Relaxed structures: WReS2Se2

In WReS2Se2, every Re atom was replaced by Ti or Mo. Each began in the structure of WReS2Se2, and the atoms and the lattice relaxed within its symmetry.

WReS2Se2 (P3m1), unstable to distortion according to a learned potential, relaxed in r2SCAN+D3(BJ) (VASP):
{"group": "P3m1", "cell": {"a": 3.245, "c": 12.552}, "sites": [["Re", "1b", "1/3", "2/3", 0.7437], ["S", "1a", 0, 0, 0.6283], ["S", "1b", "1/3", "2/3", 0.1235], ["Se", "1a", 0, 0, 0.8793], ["Se", "1b", "1/3", "2/3", 0.3803], ["W", "1a", 0, 0, 0.245]]}

WReS2Se2 (P3m1), unstable to distortion according to a learned potential, relaxed in rev-vdW-DF2 (VASP):
{"group": "P3m1", "cell": {"a": 3.209, "c": 12.747}, "sites": [["Re", "1b", "1/3", "2/3", 0.7416], ["S", "1a", 0, 0, 0.6247], ["S", "1b", "1/3", "2/3", 0.1234], ["Se", "1a", 0, 0, 0.8834], ["Se", "1b", "1/3", "2/3", 0.3815], ["W", "1a", 0, 0, 0.2453]]}
